Relaxed structures: Na2MoO4

In Na2MoO4, one Na atom in 8 was replaced by Li or Mn. All runs used one cell of 28 atoms, in which the atoms and the lattice relaxed.

Li substituting for Na in Na2MoO4 (I41/amd), 1 in 8, relaxed in r2SCAN (VASP):
{"group": "P2/m", "cell": {"a": 6.378, "b": 6.331, "c": 8.968, "beta": 90.7}, "sites": [["Li", "1c", 0, 0, 0.5], ["Mo", "2m", 0.2488, 0, 0.87], ["Mo", "2n", 0.245, 0.5, 0.6231], ["Na", "1b", 0, 0.5, 0], ["Na", "1e", 0.5, 0.5, 0], ["Na", "1g", 0.5, 0, 0.5], ["Na", "4o", 0.2469, 0.2488, 0.252], ["O", "2m", 0.0258, 0, 0.7483], ["O", "2m", 0.4797, 0, 0.7619], ["O", "2n", 0.0232, 0.5, 0.74], ["O", "2n", 0.4773, 0.5, 0.7345], ["O", "4o", 0.2392, 0.2678, 0.511], ["O", "4o", 0.2468, 0.2273, 0.986]]}

Li substituting for Na in Na2MoO4 (I41/amd), 1 in 8, relaxed in PBEsol (Quantum ESPRESSO):
{"group": "P2/m", "cell": {"a": 6.409, "b": 6.355, "c": 9.003, "beta": 90.78}, "sites": [["Li", "1c", 0, 0, 0.5], ["Mo", "2m", 0.2487, 0, 0.8693], ["Mo", "2n", 0.2443, 0.5, 0.6227], ["Na", "1b", 0, 0.5, 0], ["Na", "1e", 0.5, 0.5, 0], ["Na", "1g", 0.5, 0, 0.5], ["Na", "4o", 0.2469, 0.2482, 0.2509], ["O", "2m", 0.0273, 0, 0.7477], ["O", "2m", 0.4787, 0, 0.7625], ["O", "2n", 0.0244, 0.5, 0.7395], ["O", "2n", 0.4756, 0.5, 0.7335], ["O", "4o", 0.2381, 0.2689, 0.5113], ["O", "4o", 0.2465, 0.2261, 0.9848]]}

Mn substituting for Na in Na2MoO4 (I41/amd), 1 in 8, spin-polarized, relaxed in r2SCAN (VASP):
{"group": "P2/m", "cell": {"a": 6.446, "b": 6.29, "c": 8.92, "beta": 91.19}, "sites": [["Mn", "1c", 0, 0, 0.5], ["Mo", "2m", 0.247, 0, 0.8706], ["Mo", "2n", 0.2428, 0.5, 0.6175], ["Na", "1b", 0, 0.5, 0], ["Na", "1e", 0.5, 0.5, 0], ["Na", "1g", 0.5, 0, 0.5], ["Na", "4o", 0.2511, 0.251, 0.2501], ["O", "2m", 0.0219, 0, 0.7473], ["O", "2m", 0.4755, 0, 0.7644], ["O", "2n", 0.0223, 0.5, 0.7349], ["O", "2n", 0.4812, 0.5, 0.7239], ["O", "4o", 0.2289, 0.2508, 0.511], ["O", "4o", 0.2465, 0.2286, 0.9871]]}

Mn substituting for Na in Na2MoO4 (I41/amd), 1 in 8, spin-polarized, relaxed in PBEsol (Quantum ESPRESSO):
{"group": "P2/m", "cell": {"a": 6.453, "b": 6.279, "c": 8.966, "beta": 91.34}, "sites": [["Mn", "1c", 0, 0, 0.5], ["Mo", "2m", 0.2465, 0, 0.8687], ["Mo", "2n", 0.2405, 0.5, 0.6173], ["Na", "1b", 0, 0.5, 0], ["Na", "1e", 0.5, 0.5, 0], ["Na", "1g", 0.5, 0, 0.5], ["Na", "4o", 0.2503, 0.25, 0.2494], ["O", "2m", 0.0253, 0, 0.7413], ["O", "2m", 0.4753, 0, 0.7635], ["O", "2n", 0.0244, 0.5, 0.7359], ["O", "2n", 0.4783, 0.5, 0.7218], ["O", "4o", 0.2242, 0.2533, 0.51], ["O", "4o", 0.245, 0.2282, 0.9858]]}
